Computed properties of PtAg6 (I4/mmm)

PtAg6 was modelled from CoCu6 (Fmmm; itself made from Cu by substitution) by replacing Co by Ni, then replacing Cu by Ag, then replacing Ni by Pt.

Structure relaxed by PBEsol in our DFT code. Also run on that structure: the hybrid HSE06 (our DFT code). Relaxed separately: the machine-learned potential PET-OMat-S.

Computing times, on virtual CPUs of a shared AMD EPYC server
Method | k-points | One run
PBEsol (our DFT code) | 13×13×13 | 82 s on 1 CPU
r2SCAN (VASP) | 13×13×13 | not given
HSE06 (our DFT code) | 11×11×11 | 38 s on 16 CPUs
HISS (our DFT code) | 11×11×11 | 39 s on 16 CPUs
PET-OMat-S | n/a | under 1 s on 1 CPU
One run is the wall time to compute the 7-atom cell from scratch, at fixed geometry with those k-points, plus any analysis of its bands, orbitals and charges, which differs between methods.

HSE06 tends to make a metal's bands too wide and its moments too large, so a GGA is often nearer to measurement. The density of states is a broadened average over interpolated bands, and can be 20% or more from the value at the Fermi level itself.

The crystal is tetragonal (I4/mmm). Its primitive cell in JSON:
{"lattice_angstrom": [[2.0077, 2.0077, 0.0], [-2.0077, 2.0077, 0.0], [2.0077, 0.0, 14.1845]], "species": ["Pt", "Ag", "Ag", "Ag", "Ag", "Ag", "Ag"], "fractional": [[0.0, 0.0, 0.0], [0.4306, 0.5694, 0.1387], [0.5694, 0.4306, 0.8613], [0.1414, 0.8586, 0.7172], [0.7137, 0.2863, 0.5725], [0.2863, 0.7137, 0.4275], [0.8586, 0.1414, 0.2828]]}

Formation energy (eV/atom): PBEsol gives 0.006, PET-OMat-S gives −0.002
Volume per atom (Å³): PBEsol gives 16.34, PET-OMat-S gives 17.38
Bulk modulus (GPa): PET-OMat-S gives 102
Density of states at E_F (states/eV per atom): PBEsol gives 0.32, HSE06 gives 0.24
Highest phonon at Γ (cm⁻¹): PBEsol gives 184, PET-OMat-S gives 168

It has no band gap in PBEsol. It has none in HSE06 or HISS either. The tight-binding model GFN1-xTB disagrees on the volume per atom, giving 18.60 Å³.

At 0 K, PBEsol finds no imaginary vibration at the zone centre.